Relaxed structures: UOs2

Films of UOs2 with (10-10) faces were cut to different thicknesses. Each has the bulk's composition, and bare surfaces. The in-plane lattice was held at the bulk's, and all atoms relaxed.

UOs2 (P63/mmc), relaxed in r2SCAN:
{"group": "P6_3/mmc", "cell": {"a": 5.431, "c": 8.153}, "sites": [["Os", "2a", 0, 0, 0], ["Os", "6h", 0.1724, 0.3448, 0.75], ["U", "4f", "1/3", "2/3", 0.0913]]}

The (10-10) surface of UOs2 (P63/mmc), 4.7 Å film, relaxed in r2SCAN:
12
Lattice="5.4316 0 0 0 8.1512 0 0 0 16.2177" pbc="T T F"
U 0 0.785 6.541
U 0 3.291 6.541
Os 2.716 2.038 6.636
Os 1.19 6.113 7.337
Os 4.241 6.113 7.337
Os 2.716 0 8.109
Os 2.716 4.076 8.109
Os 1.19 2.038 8.881
Os 4.241 2.038 8.881
Os 2.716 6.113 9.582
U 0 4.86 9.676
U 0 7.366 9.676

The (10-10) surface of UOs2 (P63/mmc), 4.7 Å film, relaxed in PBEsol:
12
Lattice="5.3882 0 0 0 8.1354 0 0 0 16.2177" pbc="T T F"
U 0 0.756 6.607
Os 2.694 2.034 6.644
U 0 3.312 6.607
Os 1.212 6.102 7.311
Os 4.176 6.102 7.311
Os 2.694 0 8.109
Os 2.694 4.068 8.109
Os 1.212 2.034 8.906
Os 4.176 2.034 8.906
U 0 4.824 9.611
Os 2.694 6.102 9.573
U 0 7.379 9.611

The (10-10) surface of UOs2 (P63/mmc), 9.3 Å film, relaxed in r2SCAN:
24
Lattice="5.4316 0 0 0 8.1512 0 0 0 20.8839" pbc="T T F"
U 0 0.801 6.559
Os 2.716 2.038 6.573
U 0 3.275 6.559
Os 1.207 6.113 7.3
Os 4.225 6.113 7.3
Os 2.716 4.119 8.025
Os 2.716 8.108 8.025
Os 1.319 2.038 8.915
Os 4.113 2.038 8.915
U 0 4.795 9.67
Os 2.716 6.113 9.677
U 0 7.431 9.67
U 2.716 0.72 11.214
Os 0 2.038 11.207
U 2.716 3.356 11.214
Os 1.397 6.113 11.969
Os 4.034 6.113 11.969
Os 0 0.043 12.859
Os 0 4.033 12.859
Os 1.509 2.038 13.584
Os 3.922 2.038 13.584
U 2.716 4.876 14.325
Os 0 6.113 14.311
U 2.716 7.35 14.325

The (10-10) surface of UOs2 (P63/mmc), 9.3 Å film, relaxed in PBEsol:
24
Lattice="5.3882 0 0 0 8.1354 0 0 0 20.8839" pbc="T T F"
Os 2.694 2.034 6.598
U 0 0.752 6.689
U 0 3.316 6.689
Os 1.22 6.102 7.308
Os 4.168 6.102 7.308
Os 2.694 4.108 8.027
Os 2.694 8.095 8.027
Os 1.328 2.034 8.961
Os 4.06 2.034 8.961
U 0 4.757 9.677
Os 2.694 6.102 9.669
U 0 7.446 9.677
U 2.694 0.689 11.207
Os 0 2.034 11.215
U 2.694 3.379 11.207
Os 1.366 6.102 11.923
Os 4.023 6.102 11.923
Os 0 0.041 12.857
Os 0 4.027 12.857
Os 1.474 2.034 13.576
Os 3.915 2.034 13.576
U 2.694 4.819 14.195
U 2.694 7.384 14.195
Os 0 6.102 14.286

The (10-10) surface of UOs2 (P63/mmc), 14.0 Å film, relaxed in r2SCAN:
36
Lattice="5.4316 0 0 0 8.1512 0 0 0 25.5501" pbc="T T F"
U 0 0.801 6.529
Os 2.716 2.038 6.544
U 0 3.275 6.529
Os 1.203 6.113 7.294
Os 4.229 6.113 7.294
Os 2.716 4.111 8.028
Os 2.716 8.116 8.028
Os 1.314 2.038 8.885
Os 4.118 2.038 8.885
U 0 4.784 9.656
Os 2.716 6.113 9.668
U 0 7.443 9.656
U 2.716 0.75 11.213
Os 0 2.038 11.167
U 2.716 3.326 11.213
Os 1.405 6.113 11.951
Os 4.027 6.113 11.951
Os 0 0 12.775
Os 0 4.076 12.775
Os 1.405 2.038 13.599
Os 4.027 2.038 13.599
U 2.716 4.825 14.337
U 2.716 7.402 14.337
Os 0 6.113 14.383
U 0 0.708 15.894
Os 2.716 2.038 15.882
U 0 3.367 15.894
Os 1.314 6.113 16.665
Os 4.118 6.113 16.665
Os 2.716 0.035 17.522
Os 2.716 4.04 17.522
Os 1.203 2.038 18.257
Os 4.229 2.038 18.257
U 0 4.876 19.022
Os 2.716 6.113 19.006
U 0 7.351 19.022

The (10-10) surface of UOs2 (P63/mmc), 14.0 Å film, relaxed in PBEsol:
36
Lattice="5.3882 0 0 0 8.1354 0 0 0 25.5501" pbc="T T F"
Os 2.694 2.034 6.586
U 0 0.76 6.66
U 0 3.307 6.66
Os 1.215 6.102 7.318
Os 4.174 6.102 7.318
Os 2.694 4.103 8.068
Os 2.694 8.1 8.068
Os 1.319 2.034 8.938
Os 4.069 2.034 8.938
U 0 4.762 9.672
Os 2.694 6.102 9.69
U 0 7.441 9.672
U 2.694 0.728 11.231
Os 0 2.034 11.19
U 2.694 3.34 11.231
Os 1.393 6.102 11.946
Os 3.995 6.102 11.946
Os 0 0 12.775
Os 0 4.068 12.775
Os 1.393 2.034 13.604
Os 3.995 2.034 13.604
U 2.694 4.796 14.32
U 2.694 7.407 14.32
Os 0 6.102 14.36
U 0 0.694 15.878
Os 2.694 2.034 15.86
U 0 3.373 15.878
Os 1.319 6.102 16.612
Os 4.069 6.102 16.612
Os 2.694 0.035 17.482
Os 2.694 4.032 17.482
Os 1.215 2.034 18.232
Os 4.174 2.034 18.232
U 0 4.828 18.89
U 0 7.375 18.89
Os 2.694 6.102 18.964
